Relaxed structures: TaNO

Films of TaNO with (100) faces were cut to different thicknesses. Each has the bulk's composition, and bare surfaces. The in-plane lattice was held at the bulk's, and all atoms relaxed.

The (100) surface of TaNO (C2/m), 18.6 Å film, relaxed in PBEsol (VASP):
36
Lattice="6.6983 0 0 0 3.8662 0 0 0 30.2706" pbc="T T F"
N 6.035 1.933 6.574
O 3.062 1.933 7.168
Ta 1.043 1.933 7.41
O 1.177 0 7.666
Ta 4.76 1.933 7.982
N 4.902 0 8.761
N 0.152 1.933 9.164
Ta 0.112 0 9.764
O 3.912 1.933 10.227
O 1.94 0 10.38
Ta 3.811 0 10.69
N 5.875 0 11.398
N 3.616 0 12.673
Ta 5.696 0 13.357
O 5.604 1.933 13.73
O 0.868 0 13.781
Ta 2.693 0 14.343
N 2.789 1.933 15.005
N 4.672 0 15.266
Ta 4.767 1.933 15.928
O 1.857 0 16.54
O 6.593 1.933 16.49
Ta 1.765 1.933 16.914
N 3.845 1.933 17.598
N 1.585 1.933 18.872
Ta 3.65 1.933 19.581
O 5.52 1.933 19.891
O 3.549 0 20.043
Ta 0.65 1.933 20.507
N 0.611 0 21.106
N 2.559 1.933 21.51
Ta 2.7 0 22.289
O 6.284 1.933 22.605
Ta 6.418 0 22.861
O 4.398 0 23.102
N 1.426 0 23.696
